Relaxed structures: MoRh7

One point defect at a time was put into MoRh7: Rh vacancy (next to 12 Rh); Mo-on-Rh antisite (next to 2 Mo and 10 Rh); C interstitial. The perfect cell has 32 atoms. Its lattice was held, and the atoms relaxed.

MoRh7 (Fm-3m), relaxed in r2SCAN+D3(BJ)-ATM:
{"group": "Fm-3m", "cell": {"a": 7.615}, "sites": [["Mo", "4a", 0, 0, 0], ["Rh", "4b", 0, 0, 0.5], ["Rh", "24d", 0, 0.25, 0.25]]}

A neutral Rh vacancy (next to 12 Rh) in MoRh7 (Fm-3m), 32-atom cell, relaxed in r2SCAN:
{"group": "Pm-3m", "cell": {"a": 7.629}, "sites": [["Mo", "1a", 0, 0, 0], ["Mo", "3c", 0, 0.5, 0.5], ["Rh", "3d", 0, 0, 0.5], ["Rh", "12i", 0, 0.2504, 0.2504], ["Rh", "12j", 0.2508, 0.2508, 0.5]]}

A neutral Rh vacancy (next to 12 Rh) in MoRh7 (Fm-3m), 32-atom cell, relaxed in PBEsol:
{"group": "Pm-3m", "cell": {"a": 7.59}, "sites": [["Mo", "1a", 0, 0, 0], ["Mo", "3c", 0, 0.5, 0.5], ["Rh", "3d", 0, 0, 0.5], ["Rh", "12i", 0, 0.2504, 0.2504], ["Rh", "12j", 0.2508, 0.2508, 0.5]]}

A neutral Rh vacancy (next to 12 Rh) in MoRh7 (Fm-3m), 32-atom cell, relaxed in r2SCAN+D3(BJ)-ATM:
{"group": "Pm-3m", "cell": {"a": 7.615}, "sites": [["Mo", "1a", 0, 0, 0], ["Mo", "3c", 0, 0.5, 0.5], ["Rh", "3d", 0, 0, 0.5], ["Rh", "12i", 0, 0.2505, 0.2505], ["Rh", "12j", 0.2509, 0.2509, 0.5]]}

A neutral Mo-on-Rh antisite (next to 2 Mo and 10 Rh) in MoRh7 (Fm-3m), 32-atom cell, relaxed in r2SCAN:
{"group": "Cmmm", "cell": {"a": 10.789, "b": 10.789, "c": 7.629}, "sites": [["Mo", "2a", 0, 0, 0], ["Mo", "4h", 0.2497, 0.5, 0.5], ["Mo", "4i", 0, 0.2506, 0], ["Rh", "2b", 0, 0.5, 0], ["Rh", "2c", 0, 0.5, 0.5], ["Rh", "2d", 0, 0, 0.5], ["Rh", "4e", 0.25, 0.25, 0], ["Rh", "4f", 0.25, 0.25, 0.5], ["Rh", "4g", 0.2482, 0, 0], ["Rh", "4j", 0, 0.2505, 0.5], ["Rh", "16r", 0.1245, 0.1255, 0.2491], ["Rh", "16r", 0.1255, 0.375, 0.2509]]}

A neutral Mo-on-Rh antisite (next to 2 Mo and 10 Rh) in MoRh7 (Fm-3m), 32-atom cell, relaxed in PBEsol:
{"group": "Cmmm", "cell": {"a": 10.734, "b": 10.734, "c": 7.59}, "sites": [["Mo", "2a", 0, 0, 0], ["Mo", "4h", 0.2498, 0.5, 0.5], ["Mo", "4i", 0, 0.2506, 0], ["Rh", "2b", 0, 0.5, 0], ["Rh", "2c", 0, 0.5, 0.5], ["Rh", "2d", 0, 0, 0.5], ["Rh", "4e", 0.25, 0.25, 0], ["Rh", "4f", 0.25, 0.25, 0.5], ["Rh", "4g", 0.2487, 0, 0], ["Rh", "4j", 0, 0.2504, 0.5], ["Rh", "16r", 0.1247, 0.1254, 0.2493], ["Rh", "16r", 0.1253, 0.375, 0.2507]]}

A neutral Mo-on-Rh antisite (next to 2 Mo and 10 Rh) in MoRh7 (Fm-3m), 32-atom cell, relaxed in r2SCAN+D3(BJ)-ATM:
{"group": "Cmmm", "cell": {"a": 10.769, "b": 10.769, "c": 7.615}, "sites": [["Mo", "2a", 0, 0, 0], ["Mo", "4h", 0.2497, 0.5, 0.5], ["Mo", "4i", 0, 0.2506, 0], ["Rh", "2b", 0, 0.5, 0], ["Rh", "2c", 0, 0.5, 0.5], ["Rh", "2d", 0, 0, 0.5], ["Rh", "4e", 0.25, 0.25, 0], ["Rh", "4f", 0.25, 0.25, 0.5], ["Rh", "4g", 0.2484, 0, 0], ["Rh", "4j", 0, 0.2505, 0.5], ["Rh", "16r", 0.1246, 0.1255, 0.2492], ["Rh", "16r", 0.1255, 0.375, 0.2508]]}

A neutral C interstitial in MoRh7 (Fm-3m), 32-atom cell, relaxed in r2SCAN:
{"group": "P4mm", "cell": {"a": 7.629, "c": 7.629}, "sites": [["C", "1a", 0, 0, 0.7486], ["Mo", "1a", 0, 0, 0.4749], ["Mo", "1b", 0.5, 0.5, 0.4927], ["Mo", "2c", 0, 0.5, 0.9915], ["Rh", "1a", 0, 0, 0.0057], ["Rh", "1b", 0.5, 0.5, 0.994], ["Rh", "2c", 0, 0.5, 0.4889], ["Rh", "4d", 0.2514, 0.2514, 0.4909], ["Rh", "4d", 0.2532, 0.2532, 0.9947], ["Rh", "4e", 0, 0.2524, 0.2439], ["Rh", "4e", 0, 0.2643, 0.7428], ["Rh", "4f", 0.2504, 0.5, 0.2424], ["Rh", "4f", 0.2534, 0.5, 0.7413]]}

A neutral C interstitial in MoRh7 (Fm-3m), 32-atom cell, relaxed in PBEsol:
{"group": "P4mm", "cell": {"a": 7.59, "c": 7.59}, "sites": [["C", "1a", 0, 0, 0.7492], ["Mo", "1a", 0, 0, 0.4753], ["Mo", "1b", 0.5, 0.5, 0.4925], ["Mo", "2c", 0, 0.5, 0.992], ["Rh", "1a", 0, 0, 0.0063], ["Rh", "1b", 0.5, 0.5, 0.9934], ["Rh", "2c", 0, 0.5, 0.4891], ["Rh", "4d", 0.2515, 0.2515, 0.4908], ["Rh", "4d", 0.2529, 0.2529, 0.9945], ["Rh", "4e", 0, 0.2525, 0.2437], ["Rh", "4e", 0, 0.2637, 0.7424], ["Rh", "4f", 0.2504, 0.5, 0.2424], ["Rh", "4f", 0.253, 0.5, 0.7415]]}

A neutral C interstitial in MoRh7 (Fm-3m), 32-atom cell, relaxed in r2SCAN+D3(BJ)-ATM:
{"group": "P4mm", "cell": {"a": 7.615, "c": 7.615}, "sites": [["C", "1a", 0, 0, 0.7487], ["Mo", "1a", 0, 0, 0.4751], ["Mo", "1b", 0.5, 0.5, 0.4928], ["Mo", "2c", 0, 0.5, 0.9916], ["Rh", "1a", 0, 0, 0.0059], ["Rh", "1b", 0.5, 0.5, 0.994], ["Rh", "2c", 0, 0.5, 0.4887], ["Rh", "4d", 0.2514, 0.2514, 0.4909], ["Rh", "4d", 0.2531, 0.2531, 0.9946], ["Rh", "4e", 0, 0.2524, 0.2439], ["Rh", "4e", 0, 0.2644, 0.7428], ["Rh", "4f", 0.2504, 0.5, 0.2424], ["Rh", "4f", 0.2535, 0.5, 0.7412]]}
